Relaxed structures: YZnGaO4

In YZnGaO4, one Zn atom in 4 was replaced by Al, Ag or In. All runs used one cell of 28 atoms, in which the atoms and the lattice relaxed.

Al substituting for Zn in YZnGaO4 (R3m), 1 in 4, relaxed in PBEsol (VASP):
{"group": "R3m", "cell": {"a": 6.907, "c": 24.885}, "sites": [["Al", "3a", 0, 0, 0.2863], ["Ga", "3a", 0, 0, 0.7119], ["Ga", "9b", 0.0017, 0.5009, 0.7125], ["O", "3a", 0, 0, 0.2123], ["O", "3a", 0, 0, 0.3744], ["O", "3a", 0, 0, 0.6337], ["O", "3a", 0, 0, 0.7889], ["O", "9b", 0.0001, 0.5001, 0.206], ["O", "9b", 0.0033, 0.5016, 0.7896], ["O", "9b", 0.1698, 0.3396, 0.7074], ["O", "9b", 0.1806, 0.3612, 0.9648], ["Y", "3a", 0, 0, 0.498], ["Y", "9b", 0.0007, 0.5003, 0.4998], ["Zn", "9b", 0.0033, 0.5016, 0.2848]]}

Ag substituting for Zn in YZnGaO4 (R3m), 1 in 4, spin-polarized, relaxed in PBEsol (VASP):
{"group": "R3m", "cell": {"a": 6.956, "c": 25.032}, "sites": [["Ag", "3a", 0, 0, 0.7834], ["Ga", "3a", 0, 0, 0.2123], ["Ga", "9b", 0.0039, 0.5019, 0.2129], ["O", "3a", 0, 0, 0.135], ["O", "3a", 0, 0, 0.2883], ["O", "3a", 0, 0, 0.7], ["O", "3a", 0, 0, 0.8702], ["O", "9b", 0.0037, 0.5018, 0.8842], ["O", "9b", 0.033, 0.5165, 0.1377], ["O", "9b", 0.1704, 0.3408, 0.0379], ["O", "9b", 0.1752, 0.3503, 0.6211], ["Y", "3a", 0, 0, 0.0039], ["Y", "9b", 0.0019, 0.501, 0.9927], ["Zn", "9b", 0.1684, 0.3368, 0.1157]]}

In substituting for Zn in YZnGaO4 (R3m), 1 in 4, relaxed in PBEsol (VASP):
{"group": "R3m", "cell": {"a": 6.917, "c": 25.543}, "sites": [["Ga", "3a", 0, 0, 0.2117], ["Ga", "9b", 0.0029, 0.5015, 0.2143], ["In", "3a", 0, 0, 0.7839], ["O", "3a", 0, 0, 0.1351], ["O", "3a", 0, 0, 0.2872], ["O", "3a", 0, 0, 0.7016], ["O", "3a", 0, 0, 0.8736], ["O", "9b", 0.0151, 0.5075, 0.1368], ["O", "9b", 0.167, 0.334, 0.216], ["O", "9b", 0.1711, 0.3423, 0.0379], ["O", "9b", 0.1733, 0.3466, 0.6223], ["Y", "3a", 0, 0, 0.0033], ["Y", "9b", 0.0031, 0.5016, 0.9924], ["Zn", "9b", 0.1673, 0.3347, 0.1149]]}
